Relaxed structures: SrPt2CuGa

In SrPt2CuGa, one Cu atom in 5 was replaced by Pd, Ag or Cd. All runs used one cell of 25 atoms, in which the atoms and the lattice relaxed.

SrPt2CuGa (I-4m2), relaxed in HSE06:
{"group": "I-4m2", "cell": {"a": 4.223, "c": 11.001}, "sites": [["Cu", "2d", 0, 0.5, 0.75], ["Ga", "2c", 0, 0.5, 0.25], ["Pt", "4e", 0, 0, 0.38], ["Sr", "2a", 0, 0, 0]]}

Pd substituting for Cu in SrPt2CuGa (I-4m2), 1 in 5, relaxed in r2SCAN:
{"group": "I-4", "cell": {"a": 9.399, "c": 11.034}, "sites": [["Cu", "8g", 0.1009, 0.1961, 0.2503], ["Ga", "2c", 0, 0.5, 0.25], ["Ga", "8g", 0.0946, 0.2057, 0.7516], ["Pd", "2d", 0, 0.5, 0.75], ["Pt", "4e", 0, 0, 0.1191], ["Pt", "8g", 0.1027, 0.7036, 0.374], ["Pt", "8g", 0.1043, 0.7059, 0.6106], ["Sr", "2b", 0, 0, 0.5], ["Sr", "8g", 0.0984, 0.6979, 0.0022]]}

Pd substituting for Cu in SrPt2CuGa (I-4m2), 1 in 5, relaxed in PBEsol:
{"group": "I-4", "cell": {"a": 9.294, "c": 11.044}, "sites": [["Cu", "8g", 0.1021, 0.1954, 0.2504], ["Ga", "2c", 0, 0.5, 0.25], ["Ga", "8g", 0.0936, 0.2069, 0.7518], ["Pd", "2d", 0, 0.5, 0.75], ["Pt", "4e", 0, 0, 0.118], ["Pt", "8g", 0.1025, 0.7045, 0.3744], ["Pt", "8g", 0.1038, 0.7051, 0.6087], ["Sr", "2b", 0, 0, 0.5], ["Sr", "8g", 0.0983, 0.6981, 0.003]]}

Pd substituting for Cu in SrPt2CuGa (I-4m2), 1 in 5, relaxed in HSE06:
{"group": "I-4", "cell": {"a": 9.405, "c": 11.139}, "sites": [["Cu", "8g", 0.102, 0.1952, 0.2506], ["Ga", "2c", 0, 0.5, 0.25], ["Ga", "8g", 0.0944, 0.2066, 0.7515], ["Pd", "2d", 0, 0.5, 0.75], ["Pt", "4e", 0, 0, 0.1185], ["Pt", "8g", 0.1026, 0.704, 0.374], ["Pt", "8g", 0.1036, 0.7044, 0.6094], ["Sr", "2b", 0, 0, 0.5], ["Sr", "8g", 0.0985, 0.6981, 0.0026]]}

Ag substituting for Cu in SrPt2CuGa (I-4m2), 1 in 5, relaxed in r2SCAN:
{"group": "I-4", "cell": {"a": 9.47, "c": 10.96}, "sites": [["Ag", "2d", 0, 0.5, 0.75], ["Cu", "8g", 0.0947, 0.2023, 0.2465], ["Ga", "2c", 0, 0.5, 0.25], ["Ga", "8g", 0.1005, 0.1979, 0.7503], ["Pt", "4e", 0, 0, 0.1195], ["Pt", "8g", 0.1003, 0.6997, 0.3794], ["Pt", "8g", 0.107, 0.7128, 0.6181], ["Sr", "2b", 0, 0, 0.5], ["Sr", "8g", 0.0983, 0.6981, 0.9983]]}

Ag substituting for Cu in SrPt2CuGa (I-4m2), 1 in 5, relaxed in PBEsol:
{"group": "I-4", "cell": {"a": 9.36, "c": 10.977}, "sites": [["Ag", "2d", 0, 0.5, 0.75], ["Cu", "8g", 0.0949, 0.2026, 0.2461], ["Ga", "2c", 0, 0.5, 0.25], ["Ga", "8g", 0.1003, 0.1982, 0.7502], ["Pt", "4e", 0, 0, 0.1182], ["Pt", "8g", 0.0999, 0.7, 0.3808], ["Pt", "8g", 0.1071, 0.7129, 0.6171], ["Sr", "2b", 0, 0, 0.5], ["Sr", "8g", 0.0979, 0.6979, 0.9981]]}

Ag substituting for Cu in SrPt2CuGa (I-4m2), 1 in 5, relaxed in HSE06:
{"group": "I-4", "cell": {"a": 9.479, "c": 11.07}, "sites": [["Ag", "2d", 0, 0.5, 0.75], ["Cu", "8g", 0.0962, 0.2017, 0.2466], ["Ga", "2c", 0, 0.5, 0.25], ["Ga", "8g", 0.1002, 0.1982, 0.7504], ["Pt", "4e", 0, 0, 0.1189], ["Pt", "8g", 0.0999, 0.7003, 0.3795], ["Pt", "8g", 0.1062, 0.7114, 0.6169], ["Sr", "2b", 0, 0, 0.5], ["Sr", "8g", 0.0983, 0.6983, 0.9989]]}

Cd substituting for Cu in SrPt2CuGa (I-4m2), 1 in 5, relaxed in r2SCAN:
{"group": "I-4", "cell": {"a": 9.489, "c": 10.972}, "sites": [["Cd", "2d", 0, 0.5, 0.75], ["Cu", "8g", 0.0936, 0.2048, 0.2455], ["Ga", "2c", 0, 0.5, 0.25], ["Ga", "8g", 0.1042, 0.1936, 0.7495], ["Pt", "4e", 0, 0, 0.1198], ["Pt", "8g", 0.0985, 0.698, 0.3821], ["Pt", "8g", 0.1061, 0.7132, 0.6218], ["Sr", "2b", 0, 0, 0.5], ["Sr", "8g", 0.0991, 0.7004, 0.9988]]}

Cd substituting for Cu in SrPt2CuGa (I-4m2), 1 in 5, relaxed in PBEsol:
{"group": "I-4", "cell": {"a": 9.391, "c": 10.969}, "sites": [["Cd", "2d", 0, 0.5, 0.75], ["Cu", "8g", 0.0929, 0.206, 0.2446], ["Ga", "2c", 0, 0.5, 0.25], ["Ga", "8g", 0.1049, 0.1931, 0.7493], ["Pt", "4e", 0, 0, 0.1187], ["Pt", "8g", 0.0977, 0.6978, 0.3843], ["Pt", "8g", 0.1065, 0.7143, 0.6216], ["Sr", "2b", 0, 0, 0.5], ["Sr", "8g", 0.0988, 0.7003, 0.998]]}

Cd substituting for Cu in SrPt2CuGa (I-4m2), 1 in 5, relaxed in HSE06:
{"group": "I-4", "cell": {"a": 9.505, "c": 11.069}, "sites": [["Cd", "2d", 0, 0.5, 0.75], ["Cu", "8g", 0.0949, 0.2046, 0.2453], ["Ga", "2c", 0, 0.5, 0.25], ["Ga", "8g", 0.1041, 0.1934, 0.7495], ["Pt", "4e", 0, 0, 0.1194], ["Pt", "8g", 0.0978, 0.6986, 0.3825], ["Pt", "8g", 0.1052, 0.7117, 0.6212], ["Sr", "2b", 0, 0, 0.5], ["Sr", "8g", 0.0991, 0.7007, 0.9992]]}
